Relaxed structures: MnPd

Films of MnPd with (110) faces were cut to different thicknesses. Each has the bulk's composition, and bare surfaces. The in-plane lattice was held at the bulk's, and all atoms relaxed.

The (110) surface of MnPd (Pm-3m), 4.3 Å film, spin-polarized, not the ground state, relaxed in PBEsol (Quantum ESPRESSO):
4
Lattice="3.0719 0 0 0 4.3443 0 0 0 15.1722" pbc="T T F"
Mn 0 2.172 6.44
Pd 1.536 0 6.633
Pd 1.536 2.172 8.539
Mn 0 0 8.732

The (110) surface of MnPd (Pm-3m), 8.7 Å film, spin-polarized, not the ground state, relaxed in PBEsol (Quantum ESPRESSO):
8
Lattice="3.0719 0 0 0 4.3443 0 0 0 19.5165" pbc="T T F"
Mn 0 2.172 6.451
Pd 1.536 0 6.619
Mn 0 0 8.684
Pd 1.536 2.172 8.654
Mn 0 2.172 10.833
Pd 1.536 0 10.863
Pd 1.536 2.172 12.898
Mn 0 0 13.066

The (110) surface of MnPd (Pm-3m), 13.0 Å film, spin-polarized, not the ground state, relaxed in PBEsol (Quantum ESPRESSO):
12
Lattice="3.0719 0 0 0 4.3443 0 0 0 23.8608" pbc="T T F"
Mn 0 2.172 6.463
Pd 1.536 0 6.618
Mn 0 0 8.68
Pd 1.536 2.172 8.672
Mn 0 2.172 10.838
Pd 1.536 0 10.86
Mn 0 0 13.023
Pd 1.536 2.172 13.001
Pd 1.536 0 15.189
Mn 0 2.172 15.181
Pd 1.536 2.172 17.243
Mn 0 0 17.398

The (110) surface of MnPd (Pm-3m), 17.4 Å film, spin-polarized, not the ground state, relaxed in PBEsol (Quantum ESPRESSO):
16
Lattice="3.0719 0 0 0 4.3443 0 0 0 28.2052" pbc="T T F"
Mn 0 2.172 6.465
Pd 1.536 0 6.623
Mn 0 0 8.684
Pd 1.536 2.172 8.676
Mn 0 2.172 10.842
Pd 1.536 0 10.865
Mn 0 0 13.023
Pd 1.536 2.172 13.015
Pd 1.536 0 15.19
Mn 0 2.172 15.182
Pd 1.536 2.172 17.34
Mn 0 0 17.363
Pd 1.536 0 19.529
Mn 0 2.172 19.521
Pd 1.536 2.172 21.583
Mn 0 0 21.74
